Relaxed structures: TiSiNbGe3

Films of TiSiNbGe3 with (100) faces were cut to different thicknesses. Each has the bulk's composition, and bare surfaces. Indices refer to the conventional cell of the ordered crystal (C2). The in-plane lattice was held at the bulk's, and all atoms relaxed.

The (100) surface of TiSiNbGe3 (C2), 4.3 Å film, relaxed in r2SCAN:
12
Lattice="5.0324 0 0 0 8.5995 0 0 0 15.1491" pbc="T T F"
Ge 1.724 2.475 6.12
Ge 4.422 3.907 6.098
Ge 1.155 5.987 6.498
Si 3.667 0.487 6.688
Ti 3.686 6.522 6.912
Nb 1.119 8.571 7.086
Nb 2.529 4.271 8.064
Ti 4.994 2.222 8.237
Si 5.014 4.786 8.462
Ge 2.493 1.687 8.651
Ge 1.924 6.775 9.029
Ge 4.258 8.207 9.051

The (100) surface of TiSiNbGe3 (C2), 4.3 Å film, relaxed in PBEsol:
12
Lattice="5.0171 0 0 0 8.5037 0 0 0 15.1491" pbc="T T F"
Ge 1.691 2.462 6.139
Ge 4.372 3.83 6.109
Ge 1.153 5.91 6.472
Si 3.656 0.505 6.693
Ti 3.679 6.452 6.878
Nb 1.117 8.478 7.086
Nb 2.519 4.226 8.063
Ti 4.975 2.2 8.271
Si 4.998 4.757 8.456
Ge 2.484 1.658 8.677
Ge 1.946 6.714 9.01
Ge 4.282 8.082 9.04

The (100) surface of TiSiNbGe3 (C2), 6.4 Å film, relaxed in r2SCAN:
18
Lattice="5.0324 0 0 0 8.5995 0 0 0 17.2982" pbc="T T F"
Si 3.769 0.525 6.416
Ge 1.462 2.675 6.444
Ge 1.206 5.858 6.369
Ge 4.044 3.797 6.507
Ti 3.713 6.479 6.578
Nb 1.218 8.577 6.584
Ge 2.432 1.407 8.649
Ti 4.948 2.171 8.649
Nb 2.432 4.305 8.649
Si 4.948 5.111 8.649
Ge 2.432 7.145 8.649
Ge 4.948 7.884 8.649
Ti 1.15 6.479 10.721
Nb 3.646 8.577 10.714
Ge 0.82 3.797 10.791
Si 1.095 0.525 10.882
Ge 3.402 2.675 10.854
Ge 3.658 5.858 10.929

The (100) surface of TiSiNbGe3 (C2), 6.4 Å film, relaxed in PBEsol:
18
Lattice="5.0171 0 0 0 8.5037 0 0 0 17.2982" pbc="T T F"
Si 3.764 0.575 6.448
Ge 1.422 2.654 6.433
Ge 1.212 5.751 6.4
Ge 3.974 3.736 6.483
Ti 3.71 6.427 6.58
Nb 1.222 8.472 6.591
Ge 2.425 1.406 8.649
Ti 4.933 2.156 8.649
Nb 2.425 4.244 8.649
Si 4.933 5.02 8.649
Ge 2.425 7.056 8.649
Ge 4.933 7.8 8.649
Ti 1.139 6.427 10.718
Nb 3.627 8.472 10.707
Ge 0.875 3.736 10.815
Si 1.085 0.575 10.851
Ge 3.427 2.654 10.866
Ge 3.637 5.751 10.899

The (100) surface of TiSiNbGe3 (C2), 8.6 Å film, relaxed in r2SCAN:
24
Lattice="5.0324 0 0 0 8.5995 0 0 0 19.4473" pbc="T T F"
Ge 1.446 2.653 6.207
Ge 4.054 3.812 6.277
Ge 1.127 5.886 6.438
Si 3.68 0.506 6.504
Ti 3.643 6.495 6.683
Nb 1.136 8.557 6.685
Ti 4.916 2.165 8.435
Nb 2.396 4.304 8.425
Ge 2.404 1.458 8.533
Si 4.909 5.039 8.549
Ge 2.248 7.133 8.754
Ge 4.77 7.89 8.761
Ge 3.832 2.833 10.693
Ge 1.31 3.59 10.686
Si 1.171 0.739 10.898
Ge 3.676 5.758 10.914
Nb 3.683 0.004 11.023
Ti 1.164 6.465 11.013
Ti 2.437 2.195 12.765
Nb 4.943 4.257 12.762
Si 2.399 4.806 12.944
Ge 4.953 1.586 13.01
Ge 4.634 6.953 13.24
Ge 2.026 8.112 13.171

The (100) surface of TiSiNbGe3 (C2), 8.6 Å film, relaxed in PBEsol:
24
Lattice="5.0171 0 0 0 8.5037 0 0 0 19.4473" pbc="T T F"
Ge 1.462 2.631 6.284
Ge 4.024 3.758 6.329
Ge 1.172 5.789 6.445
Si 3.709 0.543 6.518
Ti 3.673 6.443 6.672
Nb 1.173 8.452 6.681
Ti 4.916 2.148 8.479
Nb 2.405 4.247 8.477
Ge 2.411 1.415 8.58
Si 4.914 4.999 8.575
Ge 2.289 7.056 8.746
Ge 4.804 7.794 8.751
Ge 3.773 2.804 10.702
Ge 1.257 3.543 10.696
Si 1.148 0.747 10.873
Ge 3.65 5.667 10.867
Ti 1.145 6.399 10.968
Nb 3.657 8.499 10.97
Ti 2.388 2.191 12.776
Nb 4.888 4.2 12.766
Si 2.353 4.795 12.929
Ge 4.889 1.538 13.002
Ge 2.037 8.01 13.118
Ge 4.599 6.882 13.163
